Relaxed structures: CuCNS

In CuCNS, one Cu atom in 8 was replaced by B, Ca or Rh. All runs used one cell of 32 atoms, in which the atoms and the lattice relaxed.

B substituting for Cu in CuCNS (P63mc), 1 in 8, spin-polarized, relaxed in r2SCAN:
{"group": "P3m1", "cell": {"a": 7.532, "c": 10.827}, "sites": [["B", "1a", 0, 0, 0.9805], ["C", "1a", 0, 0, 0.7422], ["C", "1c", "2/3", "1/3", 0.2171], ["C", "3d", 0.001, 0.5005, 0.7171], ["C", "3d", 0.165, 0.3301, 0.2187], ["Cu", "1c", "2/3", "1/3", 0.4978], ["Cu", "3d", 0.0028, 0.5014, 0.9986], ["Cu", "3d", 0.1594, 0.3188, 0.4995], ["N", "1a", 0, 0, 0.8545], ["N", "1c", "2/3", "1/3", 0.3245], ["N", "3d", 0.0016, 0.5008, 0.8247], ["N", "3d", 0.1579, 0.3158, 0.3266], ["S", "1a", 0, 0, 0.5921], ["S", "1c", "2/3", "1/3", 0.064], ["S", "3d", 0.0013, 0.5006, 0.564], ["S", "3d", 0.1645, 0.329, 0.0661]]}

B substituting for Cu in CuCNS (P63mc), 1 in 8, spin-polarized, relaxed in PBEsol (doubtful):
{"group": "P3m1", "cell": {"a": 7.35, "c": 10.782}, "sites": [["B", "1a", 0, 0, 0.996], ["C", "1a", 0, 0, 0.7545], ["C", "1c", "2/3", "1/3", 0.2152], ["C", "3d", 0.002, 0.501, 0.7147], ["C", "3d", 0.1687, 0.3373, 0.2182], ["Cu", "1c", "2/3", "1/3", 0.4953], ["Cu", "3d", 0.0053, 0.5027, 0.9956], ["Cu", "3d", 0.155, 0.3101, 0.4983], ["N", "1a", 0, 0, 0.8678], ["N", "1c", "2/3", "1/3", 0.3237], ["N", "3d", 0.0041, 0.5021, 0.8233], ["N", "3d", 0.1567, 0.3134, 0.3268], ["S", "1a", 0, 0, 0.6032], ["S", "1c", "2/3", "1/3", 0.0614], ["S", "3d", 0.0027, 0.5014, 0.561], ["S", "3d", 0.1563, 0.3126, 0.0629]]}

B substituting for Cu in CuCNS (P63mc), 1 in 8, spin-polarized, relaxed in r2SCAN+rVV10:
{"group": "P3m1", "cell": {"a": 7.383, "c": 10.842}, "sites": [["B", "1a", 0, 0, 0.9885], ["C", "1a", 0, 0, 0.7501], ["C", "1c", "2/3", "1/3", 0.2154], ["C", "3d", 0.0023, 0.5012, 0.7156], ["C", "3d", 0.1649, 0.3299, 0.219], ["Cu", "1c", "2/3", "1/3", 0.4949], ["Cu", "3d", 0.0064, 0.5032, 0.9961], ["Cu", "3d", 0.1562, 0.3123, 0.4984], ["N", "1a", 0, 0, 0.8624], ["N", "1c", "2/3", "1/3", 0.3227], ["N", "3d", 0.0042, 0.5021, 0.8231], ["N", "3d", 0.1548, 0.3095, 0.3265], ["S", "1a", 0, 0, 0.6], ["S", "1c", "2/3", "1/3", 0.0627], ["S", "3d", 0.0025, 0.5012, 0.563], ["S", "3d", 0.1586, 0.3172, 0.0658]]}

Ca substituting for Cu in CuCNS (P63mc), 1 in 8, spin-polarized, relaxed in r2SCAN:
{"group": "P3m1", "cell": {"a": 7.678, "c": 11.153}, "sites": [["C", "1a", 0, 0, 0.6817], ["C", "1c", "2/3", "1/3", 0.227], ["C", "3d", 0.1782, 0.3565, 0.2265], ["C", "3d", 0.5013, 0.0025, 0.7249], ["Ca", "1a", 0, 0, 0.9855], ["Cu", "1c", "2/3", "1/3", 0.5009], ["Cu", "3d", 0.1785, 0.357, 0.4996], ["Cu", "3d", 0.5064, 0.0128, 0.998], ["N", "1a", 0, 0, 0.7867], ["N", "1c", "2/3", "1/3", 0.332], ["N", "3d", 0.1783, 0.3567, 0.3313], ["N", "3d", 0.5027, 0.0054, 0.8299], ["S", "1a", 0, 0, 0.5354], ["S", "1c", "2/3", "1/3", 0.0772], ["S", "3d", 0.1858, 0.3715, 0.0782], ["S", "3d", 0.5012, 0.0025, 0.5758]]}

Ca substituting for Cu in CuCNS (P63mc), 1 in 8, spin-polarized, relaxed in PBEsol:
{"group": "P3m1", "cell": {"a": 7.623, "c": 11.081}, "sites": [["C", "1a", 0, 0, 0.6854], ["C", "1c", "2/3", "1/3", 0.2261], ["C", "3d", 0.1786, 0.3573, 0.2262], ["C", "3d", 0.5015, 0.0031, 0.7238], ["Ca", "1a", 0, 0, 0.9902], ["Cu", "1c", "2/3", "1/3", 0.5008], ["Cu", "3d", 0.1763, 0.3526, 0.5], ["Cu", "3d", 0.5065, 0.013, 0.9976], ["N", "1a", 0, 0, 0.7917], ["N", "1c", "2/3", "1/3", 0.3324], ["N", "3d", 0.1776, 0.3553, 0.3323], ["N", "3d", 0.5031, 0.0062, 0.8301], ["S", "1a", 0, 0, 0.5375], ["S", "1c", "2/3", "1/3", 0.075], ["S", "3d", 0.1875, 0.375, 0.0768], ["S", "3d", 0.5012, 0.0024, 0.5733]]}

Ca substituting for Cu in CuCNS (P63mc), 1 in 8, spin-polarized, relaxed in r2SCAN+rVV10:
{"group": "P3m1", "cell": {"a": 7.565, "c": 11.194}, "sites": [["C", "1a", 0, 0, 0.6735], ["C", "1c", "2/3", "1/3", 0.2291], ["C", "3d", 0, 0.5, 0.727], ["C", "3d", 0.1792, 0.3585, 0.2274], ["Ca", "1a", 0, 0, 0.9755], ["Cu", "1c", "2/3", "1/3", 0.5015], ["Cu", "3d", 0.181, 0.3619, 0.4989], ["Cu", "3d", 0.5061, 0.0121, 0.9986], ["N", "1a", 0, 0, 0.7781], ["N", "1c", "2/3", "1/3", 0.3338], ["N", "3d", 0.1812, 0.3623, 0.3317], ["N", "3d", 0.5017, 0.0033, 0.8317], ["S", "1a", 0, 0, 0.5279], ["S", "1c", "2/3", "1/3", 0.0799], ["S", "3d", 0.1835, 0.3669, 0.0797], ["S", "3d", 0.5016, 0.0031, 0.5784]]}

Rh substituting for Cu in CuCNS (P63mc), 1 in 8, relaxed in r2SCAN:
{"group": "P3m1", "cell": {"a": 7.514, "c": 11.002}, "sites": [["C", "1a", 0, 0, 0.7031], ["C", "1c", "2/3", "1/3", 0.2228], ["C", "3d", 0.1762, 0.3524, 0.2213], ["C", "3d", 0.5, 0, 0.7241], ["Cu", "1c", "2/3", "1/3", 0.5003], ["Cu", "3d", 0.008, 0.504, 0.0025], ["Cu", "3d", 0.1703, 0.3407, 0.4974], ["N", "1a", 0, 0, 0.8092], ["N", "1c", "2/3", "1/3", 0.3288], ["N", "3d", 0.0006, 0.5003, 0.8299], ["N", "3d", 0.1778, 0.3555, 0.3273], ["Rh", "1a", 0, 0, 0.9956], ["S", "1a", 0, 0, 0.5526], ["S", "1c", "2/3", "1/3", 0.0717], ["S", "3d", 0.1637, 0.3275, 0.0696], ["S", "3d", 0.5004, 0.0007, 0.5729]]}

Rh substituting for Cu in CuCNS (P63mc), 1 in 8, relaxed in PBEsol:
{"group": "P3m1", "cell": {"a": 7.452, "c": 10.942}, "sites": [["C", "1a", 0, 0, 0.7051], ["C", "1c", "2/3", "1/3", 0.2225], ["C", "3d", 0.1771, 0.3542, 0.2212], ["C", "3d", 0.5002, 0.0004, 0.7236], ["Cu", "1c", "2/3", "1/3", 0.5003], ["Cu", "3d", 0.0064, 0.5032, 0.0022], ["Cu", "3d", 0.1699, 0.3397, 0.4977], ["N", "1a", 0, 0, 0.8126], ["N", "1c", "2/3", "1/3", 0.3296], ["N", "3d", 0.0004, 0.5002, 0.8307], ["N", "3d", 0.1776, 0.3552, 0.3284], ["Rh", "1a", 0, 0, 0.9956], ["S", "1a", 0, 0, 0.5536], ["S", "1c", "2/3", "1/3", 0.0701], ["S", "3d", 0.1639, 0.3279, 0.0682], ["S", "3d", 0.5004, 0.0007, 0.5713]]}

Rh substituting for Cu in CuCNS (P63mc), 1 in 8, relaxed in r2SCAN+rVV10:
{"group": "P3m1", "cell": {"a": 7.443, "c": 11.002}, "sites": [["C", "1a", 0, 0, 0.703], ["C", "1c", "2/3", "1/3", 0.223], ["C", "3d", 0.1764, 0.3528, 0.2214], ["C", "3d", 0.5001, 0.0002, 0.7243], ["Cu", "1c", "2/3", "1/3", 0.4999], ["Cu", "3d", 0.0071, 0.5036, 0.0021], ["Cu", "3d", 0.1706, 0.3411, 0.497], ["N", "1a", 0, 0, 0.8092], ["N", "1c", "2/3", "1/3", 0.329], ["N", "3d", 0.0004, 0.5002, 0.8302], ["N", "3d", 0.178, 0.3561, 0.3274], ["Rh", "1a", 0, 0, 0.9946], ["S", "1a", 0, 0, 0.5526], ["S", "1c", "2/3", "1/3", 0.0719], ["S", "3d", 0.1638, 0.3277, 0.0697], ["S", "3d", 0.5004, 0.0008, 0.5732]]}
